Nb4MoC2N3 (P3m1)

This crystal was modelled from W4MoC2N3 (P3m1; itself made from WN by substitution) by replacing W by Nb.

Quantum ESPRESSO relaxed the cell in PBE, with GBRV 1.5 ultrasoft PBE pseudopotentials, cutoffs of 50 Ry for the orbitals and 400 Ry for the density, and Gaussian smearing of 0.1 eV. A copy was also relaxed with the machine-learned potential PET-OMat-S.

Computing times, on virtual CPUs of a shared server
Method | k-points | One run
PBE (Quantum ESPRESSO) | 13×13×3 | 1.8 min on 8 CPUs
r2SCAN (VASP) | 13×13×3 | not given
PET-OMat-S | n/a | under 1 s on 1 CPU
One run is the wall time to compute the 10-atom cell from scratch, at fixed geometry with those k-points, plus any analysis of its bands, orbitals and charges, which differs between methods.

The density of states is a broadened average over interpolated bands, and can be 20% or more from the value at the Fermi level itself. The formation energy's elemental references include diamond-cubic C.

Trigonal, P3m1 (No. 156), with a = 2.969 Å, c = 14.356 Å
C 1a (0, 0, 0.5916), 1a (0, 0, 0.8006)
N 1a (0, 0, 0.0033), 1a (0, 0, 0.2017), 1a (0, 0, 0.4017)
Mo 1b (1/3, 2/3, 0.4997)
Nb 1b (1/3, 2/3, 0.1007), 1b (1/3, 2/3, 0.3013), 1b (1/3, 2/3, 0.7000), 1b (1/3, 2/3, 0.8992)

At 0 K, PET-OMat-S finds no imaginary vibration in a supercell of 40 atoms.

Property | PBE | PET-OMat-S
Formation energy (eV/atom) | −0.751 | −0.730
Volume per atom (Å³) | 10.96 | 11.12
Bulk modulus (GPa) | n/a | 306
Density of states at E_F (states/eV per atom) | 0.29 | n/a

It has no band gap in PBE, and the states at the Fermi level are mainly Nb d. Local-orbital LDA in the program SIESTA disagrees on the formation energy, giving −1.157 eV/atom.